Crystal record: Pr6Ni3Sn14 (Pmm2)

The starting structure is Materials Project mp-1219950.

VASP relaxed the atoms and the lattice in PBE, with PBE PAW potentials (Ni_pv, Sn_d, Pr_3), a 520 eV cutoff, Gaussian smearing of 0.1 eV and 6×6×1 k-points along the computed cell's own vectors. The spins are collinear and spin–orbit coupling is left out, so no moment has an orbital part. An atom's moment is the part within a sphere round it, so the atoms' moments needn't add up to the cell's.

Computing times, on virtual CPUs of a shared server
Method | k-points | Work | Runs | Total CPU time
PBE (VASP) | 6×6×1 | 1 cell of 23 atoms, relaxed | 4 | 19 h
A total includes any relaxation, mostly from another method's geometry, and further runs for band edges, spin states, other properties or references, whose cells and meshes can differ.

The 4f electrons of Pr are frozen in the core, as in Pr³⁺, so no computed moment includes theirs. By Hund's rules the free ion has 3.2 μB, from spin and orbit together, and a crystal's field can lower that. The PBE formation energy is against the pure elements, each relaxed by the same method, and has no fitted corrections. In a test on known compounds, such values lay typically 0.05 eV per atom from measured enthalpies, and over 0.18 in one case of ten. It doesn't show whether the crystal is stable against other compounds.

The crystal is orthorhombic (Pmm2). Its 23-atom cell in POSCAR format:
Pr6Ni3Sn14
1.0
4.6065 0 0
0 4.5963 0
0 0 27.5935
Ni Sn Pr
3 14 6
Direct
0.5 0.5 0.8715
0.5 0.5 0.1303
0 0.5 0.6273
0 0 0.4046
0.5 0 0.9103
0.5 0 0.0918
0 0 0.5884
0 0.5 0.092
0.5 0.5 0.5886
0.5 0.5 0.4048
0 0.5 0.9102
0 0.5 0.29
0.5 0.5 0.781
0.5 0.5 0.2214
0 0.5 0.7178
0 0 0.0012
0.5 0 0.4965
0 0 0.1871
0.5 0 0.6842
0.5 0 0.3143
0 0 0.8148
0.5 0.5 0.001
0 0.5 0.4995

Spin moments in μB, without the 4f electrons of Pr, in the same order of atoms:
PBE: 0.00 0.00 0.00 0.00 0.00 0.00 0.00 0.00 0.00 0.00 0.00 0.00 0.00 0.00 0.00 0.00 0.00 0.00 0.00 0.00 0.00 0.00 0.00

Property | Method and value
Net spin moment of the 23-atom cell, without the 4f electrons of Pr | PBE gives 0.00 μB
Formation energy | PBE gives −0.583 eV/atom
Volume | PBE gives 25.40 Å³ per atom

In PBE the state given has no atom with a moment of 0.1 μB or more, and no gap or one of under 0.1 eV. Its spins started with sizes of 1.5 μB on Ni. The crystal was first relaxed from a start with parallel spins, and two other patterns of signs were then tried at that geometry. Both ended with much the same moments as the first. An order that wasn't tried may lie lower. The relaxation kept the symmetry of the atoms and their starting spins. Any distortions of under 0.02 Å were then averaged out.